Relaxed structures: HfZr2TiO8

In HfZr2TiO8, every Ti atom was replaced by Si or Ge. Each began in the structure of HfZr2TiO8, and the atoms and the lattice relaxed within its symmetry.

HfZr2SiO8 (Amm2), unstable to distortion according to a learned potential, relaxed in r2SCAN (VASP):
{"group": "Amm2", "cell": {"a": 3.606, "b": 6.651, "c": 10.762}, "sites": [["Hf", "2b", 0.5, 0, 0.0049], ["O", "2a", 0, 0, 0.1475], ["O", "2a", 0, 0, 0.4297], ["O", "2a", 0, 0, 0.677], ["O", "2a", 0, 0, 0.9118], ["O", "4e", 0.5, 0.2092, 0.3446], ["O", "4e", 0.5, 0.2126, 0.573], ["Si", "2b", 0.5, 0, 0.4757], ["Zr", "4d", 0, 0.2494, 0.259]]}

HfZr2SiO8 (Amm2), held on the lattice of HfZr2TiO8, relaxed in r2SCAN (VASP):
{"group": "Amm2", "cell": {"a": 3.545, "b": 7.069, "c": 10.422}, "sites": [["Hf", "2b", 0.5, 0, 0.0115], ["O", "2a", 0, 0, 0.1494], ["O", "2a", 0, 0, 0.4336], ["O", "2a", 0, 0, 0.6769], ["O", "2a", 0, 0, 0.911], ["O", "4e", 0.5, 0.2004, 0.3428], ["O", "4e", 0.5, 0.2176, 0.578], ["Si", "2b", 0.5, 0, 0.4737], ["Zr", "4d", 0, 0.2459, 0.7511]]}
